Relaxed structures: In3AsSb2

In In3AsSb2, every In atom was replaced by Al or Ga. Each began in the structure of In3AsSb2, and the atoms and the lattice relaxed within its symmetry.

In3AsSb2 (I-4m2), relaxed in LDA (VASP):
{"group": "I-4m2", "cell": {"a": 4.478, "c": 18.89}, "sites": [["As", "2c", 0, 0.5, 0.25], ["In", "2a", 0, 0, 0], ["In", "4e", 0, 0, 0.3259], ["Sb", "4f", 0, 0.5, 0.587]]}

In3AsSb2 (I-4m2), relaxed in WC (GPAW):
{"group": "I-4m2", "cell": {"a": 4.509, "c": 19.024}, "sites": [["As", "2c", 0, 0.5, 0.25], ["In", "2a", 0, 0, 0], ["In", "4e", 0, 0, 0.326], ["Sb", "4f", 0, 0.5, 0.5869]]}

In3AsSb2 (I-4m2), relaxed in rSCAN (VASP):
{"group": "I-4m2", "cell": {"a": 4.541, "c": 19.186}, "sites": [["As", "2c", 0, 0.5, 0.25], ["In", "2a", 0, 0, 0], ["In", "4e", 0, 0, 0.326], ["Sb", "4f", 0, 0.5, 0.587]]}

In3AsSb2 (I-4m2), relaxed in PBE+D3 (CP2K):
{"group": "I-4m2", "cell": {"a": 4.574, "c": 19.269}, "sites": [["As", "2c", 0, 0.5, 0.25], ["In", "2a", 0, 0, 0], ["In", "4e", 0, 0, 0.326], ["Sb", "4f", 0, 0.5, 0.587]]}

Al3AsSb2 (I-4m2), relaxed in LDA (VASP):
{"group": "I-4m2", "cell": {"a": 4.224, "c": 17.882}, "sites": [["Al", "2a", 0, 0, 0], ["Al", "4e", 0, 0, 0.3247], ["As", "2c", 0, 0.5, 0.25], ["Sb", "4f", 0, 0.5, 0.5877]]}

Al3AsSb2 (I-4m2), relaxed in WC (GPAW):
{"group": "I-4m2", "cell": {"a": 4.243, "c": 17.963}, "sites": [["Al", "2a", 0, 0, 0], ["Al", "4e", 0, 0, 0.3251], ["As", "2c", 0, 0.5, 0.25], ["Sb", "4f", 0, 0.5, 0.5875]]}

Al3AsSb2 (I-4m2), relaxed in rSCAN (VASP):
{"group": "I-4m2", "cell": {"a": 4.254, "c": 18.031}, "sites": [["Al", "2a", 0, 0, 0], ["Al", "4e", 0, 0, 0.3248], ["As", "2c", 0, 0.5, 0.25], ["Sb", "4f", 0, 0.5, 0.5876]]}

Al3AsSb2 (I-4m2), relaxed in PBE+D3 (CP2K):
{"group": "I-4m2", "cell": {"a": 4.272, "c": 18.082}, "sites": [["Al", "2a", 0, 0, 0], ["Al", "4e", 0, 0, 0.3252], ["As", "2c", 0, 0.5, 0.25], ["Sb", "4f", 0, 0.5, 0.5875]]}

Ga3AsSb2 (I-4m2), held on the lattice of In3AsSb2, relaxed in LDA (VASP):
{"group": "I-4m2", "cell": {"a": 4.478, "c": 18.89}, "sites": [["As", "2c", 0, 0.5, 0.25], ["Ga", "2a", 0, 0, 0], ["Ga", "4e", 0, 0, 0.3267], ["Sb", "4f", 0, 0.5, 0.5867]]}

Ga3AsSb2 (I-4m2), held on the lattice of In3AsSb2, relaxed in PBE+D3 (CP2K):
{"group": "I-4m2", "cell": {"a": 4.574, "c": 19.269}, "sites": [["As", "2c", 0, 0.5, 0.25], ["Ga", "2a", 0, 0, 0], ["Ga", "4e", 0, 0, 0.3267], ["Sb", "4f", 0, 0.5, 0.5867]]}
